Relaxed structures: Fe3SeTe2

A uniaxial stress strained Fe3SeTe2 along [100]. Positive strain is tensile. The atoms and the rest of the lattice relaxed, so that the only stress is the imposed one.

Fe3SeTe2 (P4mm), spin-polarized, relaxed in PBE+D3(BJ) (VASP):
{"group": "P4mm", "cell": {"a": 3.564, "c": 18.225}, "sites": [["Fe", "2c", 0, 0.5, 0.3425], ["Fe", "2c", 0, 0.5, 0.6684], ["Fe", "2c", 0, 0.5, 0.9958], ["Se", "1a", 0, 0, 0.4301], ["Se", "1a", 0, 0, 0.7558], ["Te", "1a", 0, 0, 0.0976], ["Te", "1b", 0.5, 0.5, 0.2415], ["Te", "1b", 0.5, 0.5, 0.5674], ["Te", "1b", 0.5, 0.5, 0.8941]]}

Fe3SeTe2 (P4mm), -3% uniaxial strain along [100], spin-polarized, relaxed in PBE+D3(BJ) (VASP):
{"group": "Pmm2", "cell": {"a": 3.457, "b": 3.628, "c": 18.345}, "sites": [["Fe", "1b", 0, 0.5, 0.3444], ["Fe", "1b", 0, 0.5, 0.6697], ["Fe", "1b", 0, 0.5, 0.9971], ["Fe", "1c", 0.5, 0, 0.3416], ["Fe", "1c", 0.5, 0, 0.667], ["Fe", "1c", 0.5, 0, 0.9937], ["Se", "1a", 0, 0, 0.4306], ["Se", "1a", 0, 0, 0.7557], ["Te", "1a", 0, 0, 0.0974], ["Te", "1d", 0.5, 0.5, 0.242], ["Te", "1d", 0.5, 0.5, 0.5673], ["Te", "1d", 0.5, 0.5, 0.8934]]}

Fe3SeTe2 (P4mm), -1.5% uniaxial strain along [100], spin-polarized, relaxed in PBE+D3(BJ) (VASP):
{"group": "Pmm2", "cell": {"a": 3.511, "b": 3.596, "c": 18.28}, "sites": [["Fe", "1b", 0, 0.5, 0.3434], ["Fe", "1b", 0, 0.5, 0.669], ["Fe", "1b", 0, 0.5, 0.9965], ["Fe", "1c", 0.5, 0, 0.342], ["Fe", "1c", 0.5, 0, 0.6677], ["Fe", "1c", 0.5, 0, 0.9948], ["Se", "1a", 0, 0, 0.4303], ["Se", "1a", 0, 0, 0.7557], ["Te", "1a", 0, 0, 0.0975], ["Te", "1d", 0.5, 0.5, 0.2417], ["Te", "1d", 0.5, 0.5, 0.5674], ["Te", "1d", 0.5, 0.5, 0.8939]]}

Fe3SeTe2 (P4mm), +1.5% uniaxial strain along [100], spin-polarized, relaxed in PBE+D3(BJ) (VASP):
{"group": "Pmm2", "cell": {"a": 3.533, "b": 3.618, "c": 18.176}, "sites": [["Fe", "1b", 0, 0.5, 0.0034], ["Fe", "1b", 0, 0.5, 0.331], ["Fe", "1b", 0, 0.5, 0.6567], ["Fe", "1c", 0.5, 0, 0.005], ["Fe", "1c", 0.5, 0, 0.3323], ["Fe", "1c", 0.5, 0, 0.6581], ["Se", "1a", 0, 0, 0.2443], ["Se", "1a", 0, 0, 0.5698], ["Te", "1a", 0, 0, 0.9024], ["Te", "1d", 0.5, 0.5, 0.1059], ["Te", "1d", 0.5, 0.5, 0.4327], ["Te", "1d", 0.5, 0.5, 0.7585]]}

Fe3SeTe2 (P4mm), +3% uniaxial strain along [100], spin-polarized, relaxed in PBE+D3(BJ) (VASP):
{"group": "Pmm2", "cell": {"a": 3.501, "b": 3.671, "c": 18.122}, "sites": [["Fe", "1b", 0, 0.5, 0.0027], ["Fe", "1b", 0, 0.5, 0.3304], ["Fe", "1b", 0, 0.5, 0.6559], ["Fe", "1c", 0.5, 0, 0.0058], ["Fe", "1c", 0.5, 0, 0.333], ["Fe", "1c", 0.5, 0, 0.6586], ["Se", "1a", 0, 0, 0.2442], ["Se", "1a", 0, 0, 0.5695], ["Te", "1a", 0, 0, 0.9024], ["Te", "1d", 0.5, 0.5, 0.1061], ["Te", "1d", 0.5, 0.5, 0.4329], ["Te", "1d", 0.5, 0.5, 0.7585]]}

Fe3SeTe2 (P4mm), +3% uniaxial strain along [100], other dimensions held, spin-polarized, relaxed in PBE+D3(BJ) (VASP):
{"group": "Pmm2", "cell": {"a": 3.564, "b": 3.671, "c": 18.224}, "sites": [["Fe", "1b", 0, 0.5, 0.003], ["Fe", "1b", 0, 0.5, 0.3309], ["Fe", "1b", 0, 0.5, 0.6567], ["Fe", "1c", 0.5, 0, 0.0049], ["Fe", "1c", 0.5, 0, 0.3325], ["Fe", "1c", 0.5, 0, 0.6584], ["Se", "1a", 0, 0, 0.2454], ["Se", "1a", 0, 0, 0.5709], ["Te", "1a", 0, 0, 0.9033], ["Te", "1d", 0.5, 0.5, 0.1045], ["Te", "1d", 0.5, 0.5, 0.4317], ["Te", "1d", 0.5, 0.5, 0.7576]]}
